Relaxed structures: Ti3Ir

The amount of Hf in Ti3Ir was varied, by putting it in place of one Ti atom in cells of 32, 16 and 8 atoms. In each cell the atoms and the lattice relaxed.

Hf substituting for Ti in Ti3Ir (Pm-3n), 4.17% Hf, relaxed in PBEsol (VASP):
{"group": "I-4m2", "cell": {"a": 9.907, "c": 9.992}, "sites": [["Hf", "2d", 0, 0.5, 0.75], ["Ir", "8i", 0, 0.2479, 0.8763], ["Ir", "8i", 0, 0.2491, 0.3744], ["Ti", "2a", 0, 0, 0], ["Ti", "2b", 0, 0, 0.5], ["Ti", "2c", 0, 0.5, 0.25], ["Ti", "4e", 0, 0, 0.251], ["Ti", "4f", 0, 0.5, 0.0085], ["Ti", "16j", 0.125, 0.2484, 0.1256], ["Ti", "16j", 0.1254, 0.2473, 0.6237]]}

Hf substituting for Ti in Ti3Ir (Pm-3n), 8.33% Hf, relaxed in PBEsol (VASP):
{"group": "I-42m", "cell": {"a": 7.015, "c": 10.063}, "sites": [["Hf", "2a", 0, 0, 0], ["Ir", "8i", 0.249, 0.249, 0.6257], ["Ti", "2b", 0, 0, 0.5], ["Ti", "4e", 0, 0, 0.2577], ["Ti", "16j", 0.1221, 0.3732, 0.3743]]}

Hf substituting for Ti in Ti3Ir (Pm-3n), 16.7% Hf, relaxed in PBEsol (VASP):
{"group": "P-4m2", "cell": {"a": 4.947, "c": 5.161}, "sites": [["Hf", "1c", 0.5, 0.5, 0.5], ["Ir", "2g", 0, 0.5, 0.247], ["Ti", "1b", 0.5, 0.5, 0], ["Ti", "4j", 0, 0.2483, 0.7542]]}
